Relaxed structures: ZnS

In ZnS, one S atom in 24 (site 2 of 4) was replaced by As or Se. All runs used one cell of 48 atoms, in which the atoms and the lattice relaxed.

As substituting for S (site 2 of 4) in ZnS (P63mc), 1 in 24, relaxed in PBEsol (Quantum ESPRESSO):
{"group": "P31m", "cell": {"a": 6.552, "c": 24.878}, "sites": [["As", "1a", 0, 0, 0.9667], ["S", "1a", 0, 0, 0.3448], ["S", "1a", 0, 0, 0.7178], ["S", "2b", "1/3", "2/3", 0.3444], ["S", "2b", "1/3", "2/3", 0.7167], ["S", "2b", "1/3", "2/3", 0.9686], ["S", "3c", 0, 0.3328, 0.5929], ["S", "3c", 0, 0.3361, 0.0957], ["S", "3c", 0, 0.6634, 0.8416], ["S", "3c", 0, 0.6664, 0.4687], ["S", "3c", 0, 0.6673, 0.22], ["Zn", "1a", 0, 0, 0.2516], ["Zn", "1a", 0, 0, 0.6247], ["Zn", "1a", 0, 0, 0.8717], ["Zn", "2b", "1/3", "2/3", 0.2511], ["Zn", "2b", "1/3", "2/3", 0.6238], ["Zn", "2b", "1/3", "2/3", 0.8741], ["Zn", "3c", 0, 0.333, 0.4998], ["Zn", "3c", 0, 0.338, 0.0025], ["Zn", "3c", 0, 0.6648, 0.7484], ["Zn", "3c", 0, 0.6663, 0.3757], ["Zn", "3c", 0, 0.6689, 0.1268]]}

Se substituting for S (site 2 of 4) in ZnS (P63mc), 1 in 24, relaxed in PBEsol (Quantum ESPRESSO):
{"group": "P31m", "cell": {"a": 6.565, "c": 24.79}, "sites": [["S", "1a", 0, 0, 0.2818], ["S", "1a", 0, 0, 0.6555], ["S", "2b", "1/3", "2/3", 0.0315], ["S", "2b", "1/3", "2/3", 0.2825], ["S", "2b", "1/3", "2/3", 0.6557], ["S", "3c", 0, 0.3329, 0.7805], ["S", "3c", 0, 0.3335, 0.5311], ["S", "3c", 0, 0.3356, 0.1574], ["S", "3c", 0, 0.6652, 0.905], ["S", "3c", 0, 0.667, 0.4067], ["Se", "1a", 0, 0, 0.0314], ["Zn", "1a", 0, 0, 0.1288], ["Zn", "1a", 0, 0, 0.3754], ["Zn", "1a", 0, 0, 0.7491], ["Zn", "2b", "1/3", "2/3", 0.1253], ["Zn", "2b", "1/3", "2/3", 0.3759], ["Zn", "2b", "1/3", "2/3", 0.7494], ["Zn", "3c", 0, 0.3325, 0.874], ["Zn", "3c", 0, 0.3335, 0.6246], ["Zn", "3c", 0, 0.3345, 0.251], ["Zn", "3c", 0, 0.6551, 0.9983], ["Zn", "3c", 0, 0.6669, 0.5002]]}
